Relaxed structures: Li2SbAsO6

The Sb and As atoms of Li2SbAsO6 were arranged in different patterns on the sites that they share. All patterns used one cell of 20 atoms with 4 of these sites, and the atoms and the lattice relaxed.

Li2SbAsO6 (R3), relaxed in SCAN (VASP):
{"group": "R3", "cell": {"a": 5.022, "c": 14.184}, "sites": [["As", "3a", 0, 0, 0.3394], ["Li", "3a", 0, 0, 0.1365], ["Li", "3a", 0, 0, 0.8707], ["O", "9b", 0.0088, 0.6318, 0.0742], ["O", "9b", 0.0147, 0.3013, 0.2576], ["Sb", "3a", 0, 0, 0.6579]]}

Li2SbAsO6 (R-3), R-3 order with 100% unlike pairs, unstable to distortion according to a learned potential, relaxed in PBEsol (Quantum ESPRESSO):
{"group": "R-3", "cell": {"a": 5.044, "c": 28.868}, "sites": [["As", "6c", 0, 0, 0.418], ["Li", "6c", 0, 0, 0.1907], ["Li", "6c", 0, 0, 0.3192], ["O", "18f", 0.0115, 0.635, 0.2146], ["O", "18f", 0.0163, 0.3015, 0.6221], ["Sb", "6c", 0, 0, 0.0783]]}

Li2SbAsO6 (R-3), R-3 order with 100% unlike pairs, unstable to distortion according to a learned potential, relaxed in SCAN (VASP):
{"group": "R-3", "cell": {"a": 5.023, "c": 28.57}, "sites": [["As", "6c", 0, 0, 0.4185], ["Li", "6c", 0, 0, 0.1885], ["Li", "6c", 0, 0, 0.3196], ["O", "18f", 0.0096, 0.6339, 0.2141], ["O", "18f", 0.0168, 0.3026, 0.6219], ["Sb", "6c", 0, 0, 0.0785]]}

Li2SbAsO6 (R-3), R-3 order with 0% unlike pairs, relaxed in r2SCAN (VASP):
{"group": "R-3", "cell": {"a": 5.009, "c": 28.544}, "sites": [["As", "6c", 0, 0, 0.1694], ["Li", "6c", 0, 0, 0.0692], ["Li", "6c", 0, 0, 0.4344], ["O", "18f", 0.008, 0.6262, 0.5359], ["O", "18f", 0.0153, 0.6991, 0.3728], ["Sb", "6c", 0, 0, 0.3285]]}

Li2SbAsO6 (R-3), R-3 order with 0% unlike pairs, relaxed in PBEsol (Quantum ESPRESSO):
{"group": "R-3", "cell": {"a": 5.028, "c": 28.718}, "sites": [["As", "6c", 0, 0, 0.1693], ["Li", "6c", 0, 0, 0.0684], ["Li", "6c", 0, 0, 0.4354], ["O", "18f", 0.0081, 0.6255, 0.5359], ["O", "18f", 0.0151, 0.6992, 0.373], ["Sb", "6c", 0, 0, 0.3284]]}

Li2SbAsO6 (R-3), R-3 order with 0% unlike pairs, relaxed in SCAN (VASP):
{"group": "R-3", "cell": {"a": 5.011, "c": 28.501}, "sites": [["As", "6c", 0, 0, 0.1695], ["Li", "6c", 0, 0, 0.0691], ["Li", "6c", 0, 0, 0.4345], ["O", "18f", 0.0082, 0.6261, 0.536], ["O", "18f", 0.0158, 0.6996, 0.3728], ["Sb", "6c", 0, 0, 0.3285]]}
